Ta3TiC2 (P-3m1)

This crystal was modelled from Nb2C (P-3m1) by replacing Nb by Ti, then replacing 75% of the Ti by Ta in an ordered pattern.

How was it computed?
Our DFT code relaxed the cell in r2SCAN, with our DFT code's soft PAW datasets, plane waves to 500 eV, Gaussian smearing of 0.1 eV. A copy was also relaxed with PBEsol (our DFT code) and the machine-learned potential MACE-MPA-0.

Computing times, on virtual CPUs of a shared AMD EPYC server
Method | k-points | One run
r2SCAN (our DFT code) | 6×6×6 | 64 s on 1 CPU
PBEsol (our DFT code) | 6×6×6 | 35 s on 1 CPU
MACE-MPA-0 | n/a | under 1 s on 1 CPU
PBEsol+DMFT (w2dynamics) | 8×6×6 | not given
One run is the wall time to compute the 12-atom cell from scratch, at fixed geometry with those k-points, plus any analysis of its bands, orbitals and charges, which differs between methods. DMFT's k-points and times are for primitive cells, which can have fewer atoms, and one run covers its bands and all the iterations of its loop.

The formation energy's elemental references include diamond-cubic C. The density of states is a broadened average over interpolated bands, and can be 20% or more from the value at the Fermi level itself.

What does the calculation predict?
Property | r2SCAN | PBEsol | MACE-MPA-0
Formation energy (eV/atom) | −0.739 | −0.665 | −0.659
Volume per atom (Å³) | 13.61 | 13.36 | 13.65
Bulk modulus (GPa) | n/a | n/a | 240
Density of states within 0.4 eV of E_F (states/eV per atom) | 0.53 | 0.58 | n/a

It has no band gap in r2SCAN, and the states at the Fermi level are mainly Ta d and Ti d. GAM in the program VASP disagrees on the formation energy, giving −0.279 eV/atom. Dynamical mean-field theory (PBEsol+DMFT in w2dynamics; U = 3.7 eV and J = 0.57 eV on Ti d) describes the paramagnet at 600 K. Such results depend on U and J. The paramagnet is a Fermi liquid. It has a mass enhancement of 1.0 and no large unscreened d moment.

What is known of its stability?
At 0 K, r2SCAN finds no imaginary vibration at the zone centre. Its r2SCAN energy of mixing from Ti2C and Ta2C in the P-3m1 structure is −4 meV/atom.

Where are the atoms?
{"space_group": "P-3m1 (No. 164)", "abc_angstrom": [6.189, 6.189, 4.923], "angles": [90, 90, 120], "sites": [["C", "3e", 0, 0.5, 0], ["C", "1a", 0, 0, 0], ["Ta", "6i", 0.1678, 0.3356, 0.2526], ["Ti", "2d", 0.6667, 0.3333, 0.2521]]}